Tetragonal TaW5Ti2 from first principles

This crystal was modelled from TaW5Mo2 (I4/mmm) by replacing Mo by Ti.

We optimised the atoms and lattice with plane-wave r2SCAN in our DFT code, keeping the symmetry. For comparison we relaxed it with the hybrid HSE06 (our DFT code) and PBEsol (our DFT code).

Computing times, on virtual CPUs of a shared AMD EPYC server
Method | k-points | One run
r2SCAN (our DFT code) | 8×8×8 | 51 s on 1 CPU
PBEsol (our DFT code) | 8×8×8 | 27 s on 1 CPU
SCAN+rVV10 (VASP) | 8×8×8 | not given
r2SCAN+SOC (our DFT code) | 8×8×8 | 58 s on 2 CPUs
HSE06 (our DFT code) | 7×7×7 | 46 s on 6 CPUs
PBEsol+DMFT (w2dynamics) | 8×8×8 | not given
One run is the wall time to compute the 8-atom cell from scratch, at fixed geometry with those k-points, plus any analysis of its bands, orbitals and charges, which differs between methods. DMFT's k-points and times are for primitive cells, which can have fewer atoms, and one run covers its bands and all the iterations of its loop.

The resistivity is only the part that phonons cause in a perfect, ordered crystal, by the Boltzmann equation with harmonic phonons and no thermal expansion. In tests, half of 74 compounds measured 1.1 to 2 times r2SCAN's value, or 1.2 to 2.1 times PBEsol's, in part from their defects. A quarter measured more, carbides often several times as much, and a few about a third less than was computed. Spin-orbit coupling is left out, and can matter with Ta or W: in tests with Ta, W, Re, Ir and Pt, leaving it out put the resistivity 4 to 36% low. The mean over directions is the inverse of the mean conductivity, and is near a polycrystal's value. HSE06 tends to make a metal's bands too wide and its moments too large, so a GGA is often nearer to measurement.

The crystal is tetragonal (I4/mmm). Its primitive cell in extended XYZ format, in Å:
8
Lattice="-3.1856 3.1856 3.1655 3.1856 -3.1856 3.1655 3.1856 3.1856 -3.1655" pbc="T T T"
Ti 0 3.186 0
Ti 3.186 0 0
Ta 0 0 0
W 0 0 3.165
W 1.593 1.593 1.583
W -1.593 1.593 1.583
W 1.593 1.593 -1.583
W 1.593 -1.593 1.583

At 0 K, r2SCAN finds no imaginary vibration in a supercell of 64 atoms.

Formation energy (eV/atom): r2SCAN gives −0.007, HSE06 gives 0.039, PBEsol gives −0.035
Volume per atom (Å³): r2SCAN gives 16.06, HSE06 gives 16.02, PBEsol gives 15.77
Resistivity from phonons at 300 K (mean over directions), in μΩ cm: r2SCAN gives 12.80, PBEsol gives 11.03
Bulk modulus (GPa): PBEsol gives 249

It has no band gap in r2SCAN, and the states at the Fermi level are mainly W d and Ti d. It has none in HSE06 either. Dynamical mean-field theory (PBEsol+DMFT in w2dynamics; U = 3.7 eV and J = 0.57 eV on Ti d) describes the paramagnet at 600 K. Such results depend on U and J. The paramagnet is a Fermi liquid. It has a mass enhancement of 1.0 and no large unscreened d moment.